Relaxed structures: ScAlO3

In ScAlO3, every Sc atom was replaced by Y, La or Lu. Each began in the structure of ScAlO3, and the atoms and the lattice relaxed within its symmetry.

YAlO3 (R-3), relaxed in LDA (VASP):
{"group": "R-3", "cell": {"a": 5.168, "c": 14.179}, "sites": [["Al", "6c", 0, 0, 0.1554], ["O", "18f", 0.0156, 0.3953, 0.4243], ["Y", "6c", 0, 0, 0.3683]]}

LaAlO3 (R-3), relaxed in LDA (VASP):
{"group": "R-3", "cell": {"a": 5.258, "c": 15.048}, "sites": [["Al", "6c", 0, 0, 0.1592], ["La", "6c", 0, 0, 0.3761], ["O", "18f", 0.0099, 0.598, 0.4273]]}

LuAlO3 (R-3), relaxed in LDA (VASP):
{"group": "R-3", "cell": {"a": 5.12, "c": 14.019}, "sites": [["Al", "6c", 0, 0, 0.1545], ["Lu", "6c", 0, 0, 0.3659], ["O", "18f", 0.0169, 0.6269, 0.4238]]}

LuAlO3 (R-3), held on the lattice of ScAlO3, relaxed in LDA (VASP):
{"group": "R-3", "cell": {"a": 4.998, "c": 13.569}, "sites": [["Al", "6c", 0, 0, 0.1547], ["Lu", "6c", 0, 0, 0.3682], ["O", "18f", 0.0154, 0.3946, 0.4226]]}
